Relaxed structures: W2Se3Te

Hydrostatic pressure was applied to W2Se3Te. The atoms and the lattice relaxed at each pressure.

W2Se3Te (P3m1), at 2 GPa, relaxed in rev-vdW-DF2 (VASP):
{"group": "P3m1", "cell": {"a": 3.335, "c": 13.0}, "sites": [["Se", "1b", "1/3", "2/3", 0.1116], ["Se", "1c", "2/3", "1/3", 0.6259], ["Se", "1c", "2/3", "1/3", 0.8829], ["Te", "1b", "1/3", "2/3", 0.3861], ["W", "1b", "1/3", "2/3", 0.7543], ["W", "1c", "2/3", "1/3", 0.2391]]}

W2Se3Te (P3m1), at 4 GPa, relaxed in rev-vdW-DF2 (VASP):
{"group": "P3m1", "cell": {"a": 3.314, "c": 12.786}, "sites": [["Se", "1b", "1/3", "2/3", 0.1092], ["Se", "1c", "2/3", "1/3", 0.6236], ["Se", "1c", "2/3", "1/3", 0.8853], ["Te", "1b", "1/3", "2/3", 0.3886], ["W", "1b", "1/3", "2/3", 0.7543], ["W", "1c", "2/3", "1/3", 0.239]]}

W2Se3Te (P3m1), at 8 GPa, relaxed in rev-vdW-DF2 (VASP):
{"group": "P3m1", "cell": {"a": 3.276, "c": 12.509}, "sites": [["Se", "1b", "1/3", "2/3", 0.1058], ["Se", "1c", "2/3", "1/3", 0.6204], ["Se", "1c", "2/3", "1/3", 0.8886], ["Te", "1b", "1/3", "2/3", 0.3921], ["W", "1b", "1/3", "2/3", 0.7543], ["W", "1c", "2/3", "1/3", 0.2388]]}
